Cubic Sr2MnBiO6 from first principles

The starting structure is that of Sr2MnSbO6 (I4mm), with Sb replaced by Bi.

VASP relaxed the atoms and the lattice in PBE+U, with PBE PAW potentials (O, Mn_pv, Sr_sv, Bi), a 520 eV cutoff, Gaussian smearing of 0.05 eV, U = 3.9 eV on Mn d and 5×5×5 k-points along the computed cell's own vectors. r2SCAN was run once at that geometry, with no U, from the same starting spins. The spins are collinear and spin–orbit coupling is left out, so no moment has an orbital part. An atom's moment is the part within a sphere round it, so the atoms' moments needn't add up to the cell's. In a test, such moments on V to Ni lay typically 0.2 to 0.4 μB from measured ordered moments. In a test, a search of spin orders like the one below ended with antiparallel spins for three in four known antiferromagnets, and with parallel ones for seven in eight ferromagnets.

Computing times, on virtual CPUs of a shared Intel Xeon server
Method | k-points | Work | Runs | Total CPU time
PBE+U (VASP) | 5×5×5 | 1 cell of 20 atoms, relaxed | 12 | 4.2 h
r2SCAN (VASP) | 5×5×5 | 1 cell of 20 atoms, fixed geometry | 1 | 64 min
A total includes any relaxation, mostly from another method's geometry, and further runs for band edges, spin states, other properties or references, whose cells and meshes can differ.

A machine-learned potential finds that the relaxed structure, once disturbed, distorts and gains about 38 meV per atom or more. In a metal, r2SCAN tends to overstate moments. The PBE+U formation energy is against the pure elements, each relaxed by the same method but with no U on Mn. It includes the fitted corrections of Wang et al. (2021) that the Materials Project uses: −0.687 eV for each O and −1.668 eV for each Mn. In a test on known compounds, such values lay typically 0.05 eV per atom from measured enthalpies, and over 0.18 in one case of ten. It doesn't show whether the crystal is stable against other compounds.

The crystal is cubic (Fm-3m). Its 20-atom cell in POSCAR format:
Sr2MnBiO6
1.0
0 -5.8032 0
-2.9016 -2.9016 4.1035
-8.7048 2.9016 -4.1035
O Mn Sr Bi
12 2 4 2
Direct
0.4807 0.7789 0.7404
0.4807 0.518 0.0013
0.0025 0.518 0.0013
0.0025 0.2571 0.7404
0.0025 0.9962 0.0013
0.4807 0.2571 0.7404
0.4807 0.2789 0.2404
0.4807 0.018 0.5013
0.0025 0.018 0.5013
0.0025 0.7571 0.2404
0.0025 0.4962 0.5013
0.4807 0.7571 0.2404
0.2416 0.1376 0.6208
0.2416 0.6376 0.1208
0.9916 0.7626 0.7458
0.4916 0.0126 0.9958
0.9916 0.2626 0.2458
0.4916 0.5126 0.4958
0.7416 0.3876 0.8708
0.7416 0.8876 0.3708

Spin moments in μB, in the same order of atoms:
PBE+U: −0.04 0.04 0.04 −0.04 0.04 −0.04 0.04 −0.04 −0.04 0.04 −0.04 0.04 3.56 −3.56 0.00 0.00 0.00 0.00 0.00 0.00
r2SCAN: −0.01 0.01 0.01 −0.01 0.01 −0.01 0.01 −0.01 −0.01 0.01 −0.01 0.01 3.26 −3.26 0.00 0.00 0.00 0.00 0.00 0.00

Net spin moment of the 20-atom cell: PBE+U gives 0.00 μB, r2SCAN gives 0.00 μB
Formation energy: PBE+U gives −2.301 eV/atom
Volume: PBE+U gives 13.82 Å³ per atom

In PBE+U the state given has antiparallel spins that cancel, and no gap or one of under 0.1 eV. Its spins started with sizes of 5 μB on Mn. The cell was doubled to hold this order. The crystal was first relaxed from a start with parallel spins, and two other patterns of signs were then tried at that geometry. The lower lay 32 meV per atom of Mn below the first state, so it was relaxed in its turn and is the one given. The first had parallel spins, with a net moment of 7.31 μB for this cell. An order that wasn't tried may lie lower. The relaxation kept the symmetry of the atoms and their starting spins. Any distortions of under 0.02 Å were then averaged out. The crystal started in the space group I4mm and ended in Fm-3m. That change may belong to this one state at 0 K, and need not be seen in a sample.